Relaxed structures: KNaH2Te2

In KNaH2Te2, every Na atom was replaced by Li or Cu. Each began in the structure of KNaH2Te2, and the atoms and the lattice relaxed within its symmetry.

KCuH2Te2 (Pm), held on the lattice of KNaH2Te2, relaxed in PBE (GPAW):
{"group": "Pm", "cell": {"a": 4.659, "b": 5.412, "c": 7.012, "beta": 101.3}, "sites": [["Cu", "1a", 0.8926, 0, 0.5271], ["H", "1a", 0.5408, 0, 0.5503], ["H", "1b", 0.596, 0.5, 0.7394], ["K", "1b", 0.7315, 0.5, 0.1726], ["Te", "1a", 0.3, 0, 0.3166], ["Te", "1b", 0.939, 0.5, 0.694]]}
